Relaxed structures: Cs2Mg2Br3I3

In Cs2Mg2Br3I3, one Mg atom in 6 was replaced by Al, Cu or Ag. All runs used one cell of 30 atoms, in which the atoms and the lattice relaxed.

Al substituting for Mg in Cs2Mg2Br3I3 (P-6m2), 1 in 6, spin-polarized, relaxed in PBEsol (VASP):
{"group": "R3", "cell": {"a": 13.762, "c": 20.186}, "sites": [["Al", "3a", 0, 0, 0.9197], ["Br", "9b", 0.0005, 0.1546, 0.0001], ["Br", "9b", 0.0006, 0.1548, 0.6659], ["Br", "9b", 0.1545, 0.0001, 0.3326], ["Cs", "9b", 0.0001, 0.3339, 0.1718], ["Cs", "9b", 0.0002, 0.6652, 0.9996], ["I", "9b", 0.1651, 0.6668, 0.4986], ["I", "9b", 0.166, 0.6669, 0.8327], ["I", "9b", 0.166, 0.6668, 0.166], ["Mg", "3a", 0, 0, 0.0801], ["Mg", "3a", 0, 0, 0.2531], ["Mg", "3a", 0, 0, 0.4126], ["Mg", "3a", 0, 0, 0.5864], ["Mg", "3a", 0, 0, 0.746]]}

Cu substituting for Mg in Cs2Mg2Br3I3 (P-6m2), 1 in 6, spin-polarized, relaxed in PBEsol (VASP):
30
Lattice="3.8962 6.919 -6.7122 3.8941 -6.9061 -6.7002 -7.841 0.0046 -6.7365" pbc="T T T"
Cu -0.065 -0.111 -18.378
I -1.906 1.148 -16.943
I -0.048 -2.361 -16.655
Mg -0.022 -0.013 -15.03
Cs -0.073 -4.574 -13.457
Br -1.89 -0.972 -13.422
Br 1.829 -1 -13.424
Br -0.012 2.148 -13.445
Br -2.211 5.987 -13.272
Br 6.018 -0.92 -13.211
Mg 0 0.027 -11.815
Cs -3.952 -2.31 -10.576
Cs -0.057 4.563 -10.379
I -2.093 -5.777 -10.266
I -0.051 -2.324 -10.079
I -5.891 1.103 -10.088
I -1.986 1.145 -10.054
I 1.802 -5.836 -10.01
I 1.99 1.126 -10.011
Cs 3.889 -2.366 -9.894
I 3.881 4.612 -9.911
Mg -0.046 -0.024 -8.28
Br 3.877 -4.476 -6.905
Cs 0.028 -4.546 -6.681
Br -1.871 -1.12 -6.67
Br 1.778 -1.1 -6.68
Br -0.062 2.077 -6.653
Cs 3.834 2.423 -6.613
Mg -0.063 -0.053 -5.044
Mg -0.036 0.162 -1.452

Ag substituting for Mg in Cs2Mg2Br3I3 (P-6m2), 1 in 6, spin-polarized, relaxed in PBEsol (VASP):
{"group": "R3", "cell": {"a": 13.66, "c": 20.262}, "sites": [["Ag", "3a", 0, 0, 0.9181], ["Br", "9b", 0.0004, 0.1608, 0.0047], ["Br", "9b", 0.0008, 0.1558, 0.3341], ["Br", "9b", 0.1561, 0.0017, 0.667], ["Cs", "9b", 0.0006, 0.3323, 0.161], ["Cs", "9b", 0.0014, 0.6738, 0.9996], ["I", "9b", 0.0007, 0.8319, 0.8338], ["I", "9b", 0.0019, 0.8328, 0.5003], ["I", "9b", 0.1663, 0.6682, 0.8345], ["Mg", "3a", 0, 0, 0.0758], ["Mg", "3a", 0, 0, 0.2546], ["Mg", "3a", 0, 0, 0.4127], ["Mg", "3a", 0, 0, 0.5879], ["Mg", "3a", 0, 0, 0.7459]]}
